Relaxed structures from a DFT study of Sb on Zn's site in ZnInGaO4 (R3m)

They can include metastable forms and reference structures, such as a clean host or a free molecule. Learned potentials proposed many of the starting structures, and made any amorphous part.

A periodic cell (Ga9In9O36SbZn8, charge +3), relaxed in r2SCAN:
63
Lattice="-4.966 -8.6013 0 4.966 -8.6013 0 -1.6553 -4.7785 8.5883" pbc="T T T"
Zn -0.013 -11.463 -0.001
Sb 0.002 -17.208 0.109
O 0 -15.338 0.47
O -3.345 -9.541 0.473
O 3.345 -9.531 0.465
O 1.648 -6.688 0.543
O -1.652 -12.409 0.564
O 1.637 -12.415 0.565
O -0.012 -9.569 0.564
O -1.649 -6.692 0.563
O 0.005 -3.831 0.562
O 0.006 -17.207 2.28
O -1.626 -14.344 2.425
O 1.678 -8.623 2.427
O 1.628 -14.346 2.461
Ga -1.649 -12.418 2.533
Ga 1.651 -12.42 2.54
O 0.008 -11.473 2.539
O -3.314 -11.44 2.473
O 3.308 -11.436 2.456
Ga -0.001 -9.564 2.533
O -1.681 -8.611 2.47
Ga -1.653 -6.688 2.533
Ga 1.664 -6.695 2.508
O 0.005 -5.737 2.531
Ga 0 -3.825 2.532
Ga -0.007 -15.243 2.626
Ga 3.267 -9.573 2.629
Ga -3.266 -9.582 2.655
O -3.267 -15.317 4.44
O -1.609 -18.112 4.495
O -0.017 -15.356 4.493
O 1.711 -12.455 4.494
O -5.004 -12.419 4.488
O -1.677 -12.445 4.468
O -3.363 -9.526 4.522
O 0.006 -9.528 4.468
O -1.678 -6.661 4.489
In 0.043 -5.759 5.447
In 1.618 -14.357 5.519
In -0.005 -11.465 5.508
In 3.311 -11.425 5.522
In -1.669 -14.339 5.564
In -3.316 -11.475 5.564
In -1.652 -8.592 5.566
In 1.652 -8.588 5.565
In -0.006 -17.199 5.681
O -1.676 -16.234 6.634
O -3.349 -13.391 6.6
O 0.009 -13.38 6.591
O -4.984 -10.543 6.642
O -1.658 -10.511 6.593
O 1.661 -10.52 6.594
O -3.294 -7.612 6.643
O -0.009 -7.605 6.6
O -1.65 -4.779 6.775
Zn -3.213 -13.334 8.539
Zn -0.114 -13.334 8.537
Zn 1.554 -10.438 8.538
Zn 0.009 -7.751 8.54
Zn -4.877 -10.454 8.581
Zn -1.656 -10.515 8.557
Zn -3.318 -7.753 8.583

A periodic cell (Ga9In9O36SbZn8, charge +1), relaxed in r2SCAN:
63
Lattice="-4.966 -8.6013 0 4.966 -8.6013 0 -1.6553 -4.7785 8.5883" pbc="T T T"
Zn -0.014 -11.462 0.015
O 1.647 -6.688 0.549
O -0.018 -15.223 0.575
O -1.65 -12.439 0.565
O 1.653 -12.426 0.553
O -3.161 -9.641 0.614
O 0.012 -9.558 0.566
O 3.228 -9.58 0.581
O -1.66 -6.69 0.555
O -0.002 -3.82 0.555
O 0.02 -17.218 2.353
O -1.658 -14.338 2.503
O 1.645 -14.339 2.518
Ga -1.653 -12.429 2.538
Ga 1.643 -12.417 2.512
O -3.304 -11.479 2.525
O -0.009 -11.462 2.496
O 3.309 -11.459 2.517
Ga 0.004 -9.555 2.54
O -1.642 -8.599 2.526
O 1.654 -8.596 2.51
Ga -1.654 -6.694 2.519
Ga 1.656 -6.689 2.522
O 0.001 -5.733 2.519
Ga 0.005 -3.82 2.519
Ga -0.012 -15.266 2.583
Ga -3.254 -9.589 2.614
Ga 3.278 -9.56 2.586
O 1.63 -12.407 4.447
O -1.626 -18.107 4.484
O -3.293 -15.3 4.47
O -0.029 -15.344 4.481
O -4.958 -12.406 4.457
O -1.659 -12.428 4.486
O 0.001 -9.552 4.489
O -3.342 -9.537 4.511
O -1.666 -6.704 4.457
In 1.623 -14.343 5.452
In -0.009 -11.463 5.543
In 3.303 -11.435 5.455
In 0.012 -5.739 5.452
In -0.005 -17.198 5.645
In -1.67 -14.333 5.562
In -3.32 -11.472 5.555
In -1.657 -8.588 5.558
In 1.646 -8.587 5.563
O -1.685 -4.759 6.46
O -1.673 -16.235 6.64
O -3.34 -13.382 6.604
O 0.006 -13.386 6.591
O -4.992 -10.53 6.617
O -1.669 -10.503 6.612
O 1.663 -10.513 6.592
O -3.308 -7.61 6.619
O -0.011 -7.615 6.604
Zn -0.061 -13.354 8.548
Zn 1.602 -10.478 8.55
Sb -6.576 -13.416 8.582
Zn -3.236 -13.363 8.56
Zn -4.935 -10.485 8.571
Zn -1.661 -10.51 8.577
Zn -3.321 -7.69 8.574
Zn 0.024 -7.717 8.56

A periodic cell (Ga9In9O36SbZn8, charge +2, atomic moments summing to 0.8 μB), relaxed in r2SCAN:
63
Lattice="-4.966 -8.6013 0 4.966 -8.6013 0 -1.6553 -4.7785 8.5883" pbc="T T T"
Zn -0.01 -11.465 0.004
Sb -4.953 -8.609 0.053
O -0.012 -15.271 0.52
O -3.274 -9.58 0.54
O 3.286 -9.557 0.521
O 1.644 -6.685 0.547
O -1.651 -12.416 0.565
O 1.644 -12.419 0.558
O -0.005 -9.568 0.565
O -1.644 -6.693 0.559
O 0.007 -3.834 0.559
O 0.006 -17.206 2.322
O -1.64 -14.338 2.458
O 1.637 -14.344 2.476
Ga -1.651 -12.421 2.535
Ga 1.649 -12.419 2.526
O -3.309 -11.454 2.494
O 0.002 -11.469 2.526
O 3.309 -11.446 2.475
Ga -0.001 -9.561 2.535
O -1.667 -8.61 2.493
O 1.665 -8.612 2.459
Ga -1.653 -6.693 2.525
Ga 1.661 -6.692 2.515
O 0.004 -5.736 2.54
Ga 0.004 -3.823 2.525
Ga -0.009 -15.252 2.608
Ga -3.27 -9.58 2.633
Ga 3.272 -9.567 2.61
O -1.617 -18.113 4.492
O -3.273 -15.313 4.453
O -0.02 -15.348 4.49
O -4.984 -12.409 4.472
O -1.67 -12.438 4.476
O 1.682 -12.439 4.471
O -3.353 -9.532 4.516
O 0.004 -9.537 4.476
O -1.677 -6.682 4.472
In 0.03 -5.752 5.439
In 1.623 -14.353 5.497
In -0.004 -11.466 5.516
In 3.309 -11.43 5.5
In -1.668 -14.336 5.566
In -3.319 -11.474 5.561
In -1.654 -8.589 5.562
In 1.649 -8.589 5.567
In -0.003 -17.201 5.666
O -1.672 -16.236 6.635
O -3.346 -13.389 6.601
O 0.008 -13.381 6.594
O -4.985 -10.537 6.635
O -1.66 -10.509 6.593
O 1.66 -10.518 6.594
O -3.3 -7.614 6.636
O -0.009 -7.609 6.602
O -1.657 -4.776 6.617
Zn -0.093 -13.343 8.548
Zn 1.575 -10.453 8.549
Zn -3.231 -13.354 8.55
Zn -4.898 -10.471 8.586
Zn -1.657 -10.515 8.555
Zn -3.314 -7.726 8.587
Zn 0.015 -7.729 8.551

A periodic cell (Ga9In9O36SbZn8, charge +1), relaxed in r2SCAN:
63
Lattice="-4.966 -8.6013 0 4.966 -8.6013 0 -1.6553 -4.7785 8.5883" pbc="T T T"
Zn -0.009 -11.463 0.018
O 1.685 -12.393 0.544
O 0.054 -9.548 0.547
O 3.428 -9.484 0.5
O 1.645 -6.68 0.547
O -0.069 -15.095 0.616
O -1.651 -12.424 0.581
O -3.136 -9.729 0.64
O -1.671 -6.707 0.553
O 0.011 -3.842 0.559
O 0.082 -17.168 2.346
O 1.708 -8.609 2.45
O 1.662 -14.315 2.522
Ga -1.655 -12.422 2.548
Ga 1.663 -12.394 2.507
O -0.002 -11.463 2.482
O 3.33 -11.419 2.462
Ga 0.036 -9.558 2.521
O -1.618 -8.608 2.515
Ga -1.655 -6.7 2.517
Ga 1.656 -6.69 2.517
O -0.003 -5.741 2.521
Ga 0.006 -3.828 2.52
Ga -0.012 -15.218 2.591
O -1.68 -14.323 2.559
O -3.311 -11.496 2.591
Ga -3.23 -9.603 2.615
Ga 3.354 -9.526 2.56
O 1.649 -12.394 4.44
O -1.6 -18.108 4.469
O -3.308 -15.318 4.465
O -0.027 -15.339 4.487
O -4.99 -12.422 4.466
O -1.643 -12.422 4.501
O 0.025 -9.55 4.466
O -3.336 -9.538 4.511
O -1.67 -6.717 4.454
In 1.621 -14.349 5.452
In -3.322 -11.479 5.543
In -0.002 -11.462 5.539
In 3.303 -11.44 5.471
In -1.652 -8.599 5.546
In 1.659 -8.59 5.549
In -0.002 -5.753 5.455
In -1.676 -14.335 5.556
In 0.006 -17.199 5.653
O -1.727 -4.797 6.486
O -1.671 -16.239 6.637
O -3.351 -13.393 6.599
O 0.01 -13.386 6.589
O -4.991 -10.535 6.622
O -1.665 -10.506 6.604
O 1.665 -10.507 6.585
O -3.299 -7.617 6.622
O -0.011 -7.632 6.594
Zn 0.005 -13.354 8.549
Zn 1.567 -10.445 8.538
Zn 0.018 -7.75 8.539
Zn -3.235 -13.394 8.564
Sb -6.416 -13.283 8.574
Zn -4.936 -10.465 8.584
Zn -1.676 -10.529 8.566
Zn -3.277 -7.654 8.576

A periodic cell (Ga25In25O100SbZn24, charge +3), relaxed in r2SCAN:
175
Lattice="-8.2766 -4.7785 8.5883 0 9.557 8.5883 -8.2766 4.7785 -8.5883" pbc="T T T"
Sb -8.277 4.781 -8.497
O -8.274 4.778 -6.308
Ga -9.977 3.798 -5.924
Ga -6.574 3.798 -5.92
Ga -8.276 6.745 -5.927
O -9.881 3.853 -4.06
O -6.672 3.854 -4.057
O -8.276 6.632 -4.062
In -13.231 1.921 -3.069
In -3.325 1.921 -3.069
In -8.278 10.501 -3.067
In -9.925 1.903 -2.989
In -6.628 1.902 -2.988
In -11.593 4.792 -2.989
In -4.96 4.792 -2.988
In -9.945 7.646 -2.99
In -6.609 7.646 -2.99
In -8.276 4.78 -2.866
O -11.59 2.868 -1.972
O -4.964 2.868 -1.971
O -8.277 8.606 -1.972
O -8.276 2.845 -1.93
O -9.952 5.747 -1.931
O -6.601 5.748 -1.93
Zn -13.098 0.047 -0.07
Zn -3.457 0.049 -0.068
Zn -14.788 2.97 -0.065
Zn -1.772 2.973 -0.069
Zn -9.964 11.327 -0.062
Zn -6.586 11.329 -0.066
Zn -11.564 2.883 0.003
Zn -8.277 2.858 0.045
Zn -4.992 2.883 0.004
Zn -9.942 5.742 0.045
Zn -6.613 5.741 0.045
Zn -8.277 8.577 0.003
O -13.255 1.906 0.545
O -3.301 1.907 0.546
O -8.274 10.53 0.545
O -9.942 1.896 0.556
O -6.613 1.895 0.557
O -11.608 4.781 0.556
O -8.277 4.78 0.552
O -4.946 4.781 0.557
O -9.942 7.665 0.557
O -6.612 7.665 0.556
O -13.271 -0.022 2.446
O -3.282 -0.022 2.445
O -14.93 2.856 2.445
O -1.621 2.856 2.445
O -9.936 11.506 2.445
O -6.615 11.507 2.447
Ga -11.578 -0.965 2.527
Ga -8.276 -0.952 2.518
Ga -4.975 -0.966 2.528
O -9.938 -0.004 2.505
O -6.615 -0.004 2.505
Ga -13.247 1.909 2.528
Ga -9.935 1.91 2.524
Ga -6.618 1.91 2.525
Ga -3.305 1.909 2.528
O -11.603 2.859 2.492
O -8.276 2.863 2.489
O -4.95 2.859 2.493
Ga -14.902 4.793 2.528
Ga -11.591 4.778 2.525
Ga -8.276 4.779 2.525
Ga -4.962 4.778 2.525
Ga -1.65 4.793 2.528
O -13.249 5.732 2.504
O -9.935 5.738 2.489
O -6.617 5.738 2.489
O -3.303 5.733 2.505
Ga -13.239 7.645 2.517
Ga -3.313 7.645 2.518
Ga -9.932 7.651 2.525
Ga -6.621 7.651 2.524
O -11.587 8.61 2.504
O -8.276 8.622 2.493
O -4.965 8.611 2.505
Ga -11.6 10.511 2.528
Ga -8.276 10.52 2.528
Ga -4.952 10.511 2.528
O -11.617 -0.936 4.472
O -8.278 -0.913 4.466
O -4.937 -0.936 4.472
O -13.272 1.897 4.466
O -9.939 1.923 4.464
O -6.616 1.923 4.465
O -3.282 1.896 4.466
O -14.898 4.747 4.472
O -1.656 4.747 4.472
O -11.583 4.77 4.465
O -8.278 4.78 4.463
O -4.972 4.77 4.466
O -13.207 7.626 4.465
O -9.921 7.648 4.465
O -6.634 7.648 4.464
O -3.347 7.627 4.466
O -11.558 10.531 4.472
O -8.277 10.548 4.466
O -4.996 10.53 4.472
In -8.277 -2.805 5.48
In -9.939 0.028 5.529
In -6.616 0.027 5.531
In -11.584 2.871 5.539
In -8.279 2.878 5.537
In -4.97 2.871 5.54
In -13.223 5.719 5.53
In -9.925 5.731 5.538
In -6.631 5.732 5.537
In -3.33 5.718 5.531
In -14.847 8.573 5.475
In -11.563 8.594 5.529
In -8.277 8.598 5.539
In -4.993 8.595 5.53
In -1.708 8.572 5.48
O -9.929 -1.911 6.583
O -6.625 -1.91 6.587
O -11.579 0.967 6.615
O -8.277 0.963 6.597
O -4.974 0.967 6.615
O -13.232 3.828 6.614
O -9.933 3.825 6.601
O -6.623 3.825 6.599
O -3.323 3.826 6.615
O -14.898 6.697 6.584
O -11.584 6.689 6.598
O -8.278 6.691 6.602
O -4.971 6.689 6.598
O -1.657 6.695 6.588
O -9.929 9.547 6.614
O -6.626 9.547 6.616
O -13.246 9.557 6.582
O -3.309 9.556 6.584
Zn -11.589 0.985 8.584
Zn -8.277 1 8.556
Zn -4.965 0.983 8.584
Zn -13.223 3.813 8.583
Zn -9.924 3.829 8.56
Zn -6.629 3.828 8.557
Zn -3.331 3.813 8.584
Zn -11.55 6.67 8.556
Zn -8.277 6.682 8.56
Zn -5.004 6.67 8.556
Zn -9.911 9.547 8.583
Zn -6.644 9.546 8.584
O -8.279 -2.898 9.04
O -14.926 8.621 9.036
O -1.628 8.624 9.039
O -9.915 0.025 9.146
O -6.639 0.024 9.146
O -11.571 2.881 9.15
O -4.985 2.881 9.15
O -13.215 5.741 9.147
O -3.339 5.741 9.147
O -11.577 8.577 9.146
O -4.977 8.576 9.147
O -8.276 2.886 9.156
O -9.918 5.727 9.156
O -6.636 5.726 9.156
O -8.278 8.581 9.15
O -8.276 0.975 11.13
Ga -8.276 2.881 11.112
O -9.933 3.823 11.139
O -6.619 3.823 11.142
Ga -9.921 5.729 11.113
Ga -6.632 5.729 11.112
O -11.571 6.682 11.131
O -8.276 6.692 11.139
O -4.982 6.681 11.131
O -8.279 2.901 13.098
O -9.906 5.72 13.099
O -6.65 5.721 13.098
O -8.278 4.782 15.333

A periodic cell (Ga25In25O100SbZn24, charge +1), relaxed in r2SCAN:
175
Lattice="-8.2766 -4.7785 8.5883 0 9.557 8.5883 -8.2766 4.7785 -8.5883" pbc="T T T"
O -8.262 4.767 -6.228
Ga -9.968 3.801 -6
Ga -6.561 3.788 -5.992
Ga -8.276 6.727 -6.002
O -9.9 3.84 -4.099
O -6.645 3.837 -4.095
O -8.276 6.652 -4.101
In -13.242 1.913 -3.053
In -3.313 1.913 -3.055
In -8.278 10.512 -3.052
In -9.931 1.906 -3.028
In -6.621 1.903 -3.028
In -11.59 4.782 -3.029
In -8.275 4.777 -2.957
In -4.958 4.783 -3.028
In -9.936 7.646 -3.029
In -6.617 7.647 -3.028
O -11.589 2.866 -1.981
O -8.276 2.855 -1.962
O -4.964 2.866 -1.981
O -9.94 5.739 -1.961
O -6.611 5.74 -1.961
O -8.276 8.603 -1.981
Zn -11.581 2.871 -0.01
Zn -8.276 2.864 0.007
Zn -4.974 2.872 -0.011
Zn -9.935 5.736 0.007
Zn -6.618 5.736 0.007
Zn -8.277 8.595 -0.01
O -13.248 1.905 0.552
O -9.935 1.911 0.554
O -6.618 1.909 0.554
O -3.307 1.909 0.552
O -11.591 4.777 0.553
O -8.277 4.779 0.553
O -4.962 4.777 0.554
O -6.622 7.649 0.554
O -9.932 7.651 0.553
O -8.273 10.522 0.552
Ga -11.573 -0.955 2.525
Ga -4.97 -0.957 2.524
Ga -8.272 -0.948 2.5
O -13.225 0.007 2.524
O -9.926 0.004 2.502
O -6.616 0.002 2.499
O -3.312 0 2.511
Ga -13.239 1.913 2.533
Ga -9.932 1.913 2.525
Ga -6.618 1.912 2.525
Ga -3.31 1.911 2.533
O -14.898 2.866 2.499
O -11.59 2.865 2.502
O -8.274 2.866 2.505
O -4.959 2.863 2.503
O -1.653 2.866 2.506
Ga -14.895 4.783 2.523
Ga -11.587 4.778 2.524
Ga -8.276 4.778 2.525
Ga -4.965 4.776 2.525
Ga -1.656 4.782 2.523
O -13.242 5.731 2.498
O -9.932 5.734 2.504
O -6.619 5.733 2.505
O -3.309 5.728 2.498
Ga -13.236 7.642 2.5
Ga -9.931 7.646 2.524
Ga -6.622 7.645 2.524
Ga -3.314 7.638 2.5
O -11.585 8.601 2.498
O -8.276 8.605 2.502
O -4.966 8.594 2.502
Ga -11.59 10.507 2.523
Ga -8.276 10.509 2.534
Ga -4.959 10.501 2.524
O -9.931 11.467 2.501
O -6.618 11.451 2.523
O -8.274 -0.927 4.449
O -13.223 7.634 4.45
O -3.332 7.629 4.449
O -11.587 -0.954 4.476
O -4.961 -0.954 4.475
O -13.249 1.914 4.482
O -9.935 1.913 4.472
O -6.618 1.912 4.473
O -3.305 1.909 4.481
O -14.9 4.773 4.473
O -11.59 4.778 4.472
O -8.277 4.779 4.471
O -4.964 4.776 4.473
O -1.654 4.773 4.474
O -9.933 7.648 4.472
O -6.624 7.648 4.472
O -11.584 10.517 4.473
O -8.281 10.518 4.482
O -4.967 10.512 4.476
In -8.278 -2.834 5.43
In -14.877 8.59 5.433
In -1.683 8.588 5.431
In -9.932 0.007 5.541
In -6.619 0.004 5.544
In -11.586 2.87 5.547
In -8.278 2.869 5.543
In -4.967 2.868 5.547
In -13.241 5.733 5.541
In -9.932 5.734 5.544
In -6.623 5.734 5.543
In -3.312 5.731 5.544
In -11.585 8.601 5.541
In -8.278 8.599 5.547
In -4.971 8.598 5.54
O -9.916 -1.924 6.584
O -6.639 -1.926 6.587
O -11.583 0.955 6.607
O -8.275 0.951 6.6
O -4.968 0.954 6.608
O -13.244 3.829 6.608
O -9.933 3.824 6.6
O -6.621 3.823 6.599
O -3.309 3.826 6.608
O -14.905 6.715 6.586
O -11.595 6.694 6.6
O -8.278 6.691 6.6
O -4.961 6.692 6.6
O -1.651 6.714 6.587
O -13.267 9.551 6.585
O -9.937 9.555 6.608
O -6.618 9.554 6.607
O -3.291 9.55 6.584
Zn -9.991 -1.855 8.539
Zn -6.571 -1.86 8.544
Zn -14.861 6.603 8.544
Zn -1.677 6.619 8.546
Zn -13.146 9.572 8.542
Zn -3.394 9.58 8.539
Zn -11.591 0.959 8.572
Zn -8.276 0.959 8.564
Zn -4.961 0.962 8.573
Zn -13.237 3.805 8.573
Zn -9.931 3.823 8.562
Zn -6.621 3.823 8.562
Zn -3.313 3.814 8.573
Zn -11.584 6.688 8.566
Zn -8.276 6.69 8.562
Zn -4.968 6.688 8.564
Sb -16.517 9.525 8.579
Zn -9.913 9.562 8.573
Zn -6.628 9.56 8.572
O -9.934 0.013 9.139
O -6.618 0.012 9.139
O -11.581 2.864 9.13
O -8.276 2.868 9.123
O -4.969 2.869 9.13
O -13.222 5.709 9.141
O -9.93 5.733 9.123
O -6.622 5.733 9.123
O -3.321 5.723 9.139
O -11.555 8.597 9.141
O -8.271 8.598 9.13
O -4.981 8.596 9.14
O -8.289 -2.781 9.159
O -14.734 8.511 9.196
O -1.754 8.563 9.165
O -8.276 0.946 11.077
Ga -8.276 2.859 11.077
O -9.934 3.82 11.09
O -6.617 3.821 11.089
Ga -9.939 5.738 11.076
Ga -6.614 5.738 11.077
O -11.595 6.695 11.078
O -8.275 6.694 11.09
O -4.957 6.694 11.078
O -8.276 2.844 13.023
O -9.955 5.748 13.018
O -6.601 5.746 13.022
O -8.293 4.792 15.034

A periodic cell (Ga25In25O100SbZn24, charge +2, atomic moments summing to 0.8 μB), relaxed in r2SCAN:
175
Lattice="-8.2766 -4.7785 8.5883 0 9.557 8.5883 -8.2766 4.7785 -8.5883" pbc="T T T"
Sb -8.268 4.774 -8.546
O -8.273 4.778 -6.264
Ga -9.972 3.801 -5.97
Ga -6.577 3.798 -5.965
Ga -8.277 6.737 -5.97
O -9.895 3.845 -4.082
O -6.659 3.846 -4.078
O -8.277 6.648 -4.082
In -13.235 1.917 -3.051
In -3.318 1.917 -3.052
In -8.277 10.504 -3.051
In -9.93 1.905 -3.008
In -6.626 1.905 -3.008
In -11.593 4.787 -3.01
In -4.961 4.788 -3.008
In -9.941 7.648 -3.01
In -6.614 7.649 -3.009
In -8.277 4.78 -2.919
O -11.587 2.87 -1.973
O -4.968 2.869 -1.973
O -8.278 8.602 -1.973
O -8.278 2.853 -1.946
O -9.946 5.743 -1.946
O -6.609 5.744 -1.946
Zn -13.132 0.029 -0.051
Zn -6.59 11.359 -0.052
Zn -3.421 0.034 -0.049
Zn -14.817 2.947 -0.047
Zn -11.571 2.878 0
Zn -8.278 2.862 0.027
Zn -4.984 2.878 0
Zn -1.739 2.948 -0.049
Zn -9.938 5.739 0.027
Zn -6.617 5.739 0.027
Zn -8.277 8.584 0
Zn -9.96 11.36 -0.047
O -13.25 1.906 0.549
O -3.304 1.909 0.55
O -8.274 10.523 0.549
O -9.938 1.905 0.561
O -6.617 1.904 0.56
O -11.598 4.779 0.559
O -8.278 4.78 0.557
O -4.957 4.78 0.56
O -9.937 7.656 0.559
O -6.618 7.656 0.561
Ga -11.577 -0.96 2.53
Ga -4.974 -0.961 2.53
Ga -8.276 -0.95 2.519
O -13.251 -0.009 2.484
O -9.934 0 2.51
O -6.617 -0.001 2.508
O -3.299 -0.01 2.481
Ga -13.242 1.912 2.53
Ga -9.933 1.911 2.53
Ga -6.62 1.911 2.529
Ga -3.311 1.912 2.53
O -14.913 2.863 2.475
O -11.595 2.863 2.502
O -8.276 2.865 2.503
O -4.958 2.863 2.502
O -1.64 2.864 2.48
Ga -14.899 4.789 2.529
Ga -11.589 4.778 2.529
Ga -8.277 4.779 2.53
Ga -4.964 4.778 2.529
Ga -1.654 4.789 2.53
O -13.245 5.732 2.506
O -9.934 5.736 2.503
O -6.619 5.736 2.503
O -3.307 5.733 2.508
Ga -13.237 7.644 2.517
Ga -9.931 7.648 2.529
Ga -6.622 7.648 2.53
Ga -3.315 7.644 2.519
O -11.586 8.606 2.506
O -8.276 8.612 2.502
O -4.966 8.604 2.51
Ga -11.596 10.509 2.529
Ga -8.276 10.514 2.53
Ga -4.956 10.508 2.53
O -9.935 11.485 2.475
O -6.617 11.482 2.484
O -11.602 -0.946 4.479
O -8.277 -0.918 4.467
O -4.953 -0.946 4.478
O -13.262 1.905 4.474
O -9.938 1.92 4.476
O -6.618 1.918 4.475
O -3.295 1.904 4.473
O -14.9 4.763 4.476
O -11.586 4.774 4.474
O -8.279 4.781 4.476
O -4.969 4.773 4.474
O -1.656 4.764 4.478
O -13.21 7.628 4.465
O -9.927 7.649 4.474
O -6.631 7.649 4.476
O -3.343 7.629 4.467
O -11.574 10.524 4.476
O -8.28 10.534 4.474
O -4.981 10.522 4.478
In -8.28 -2.819 5.468
In -9.937 0.019 5.543
In -6.618 0.02 5.544
In -11.588 2.871 5.547
In -8.277 2.872 5.544
In -4.97 2.87 5.547
In -13.232 5.723 5.542
In -9.931 5.735 5.545
In -6.624 5.733 5.545
In -3.325 5.723 5.544
In -14.858 8.58 5.461
In -11.571 8.6 5.543
In -8.279 8.601 5.547
In -4.984 8.598 5.543
In -1.698 8.582 5.469
O -9.924 -1.916 6.593
O -6.632 -1.917 6.593
O -11.585 0.963 6.617
O -8.278 0.958 6.609
O -4.97 0.962 6.617
O -13.238 3.826 6.617
O -9.932 3.825 6.608
O -6.623 3.825 6.608
O -3.317 3.825 6.617
O -14.901 6.706 6.59
O -11.589 6.692 6.608
O -8.278 6.691 6.608
O -4.968 6.692 6.609
O -1.655 6.704 6.594
O -13.257 9.553 6.591
O -9.932 9.553 6.617
O -6.625 9.553 6.617
O -3.302 9.554 6.593
Zn -11.593 0.973 8.585
Zn -8.277 0.982 8.571
Zn -4.961 0.973 8.584
Zn -13.232 3.811 8.584
Zn -9.928 3.826 8.57
Zn -6.626 3.826 8.569
Zn -3.322 3.812 8.584
Zn -11.566 6.679 8.57
Zn -8.277 6.686 8.57
Zn -4.988 6.679 8.571
Zn -9.915 9.555 8.585
Zn -6.638 9.555 8.585
O -8.28 -2.838 9.107
O -9.926 0.02 9.148
O -6.628 0.021 9.146
O -11.578 2.874 9.148
O -4.977 2.875 9.148
O -13.223 5.73 9.148
O -3.331 5.731 9.146
O -14.857 8.579 9.114
O -11.573 8.588 9.148
O -8.277 8.59 9.148
O -4.979 8.588 9.148
O -1.683 8.591 9.107
O -8.277 2.88 9.152
O -9.924 5.73 9.151
O -6.631 5.729 9.152
O -8.276 0.963 11.109
Ga -8.277 2.872 11.108
O -9.935 3.822 11.124
O -6.618 3.822 11.129
Ga -9.929 5.733 11.108
Ga -6.625 5.733 11.108
O -11.582 6.688 11.11
O -8.276 6.694 11.124
O -4.971 6.688 11.109
O -8.28 2.877 13.071
O -9.926 5.732 13.07
O -6.63 5.734 13.071
O -8.28 4.782 15.199
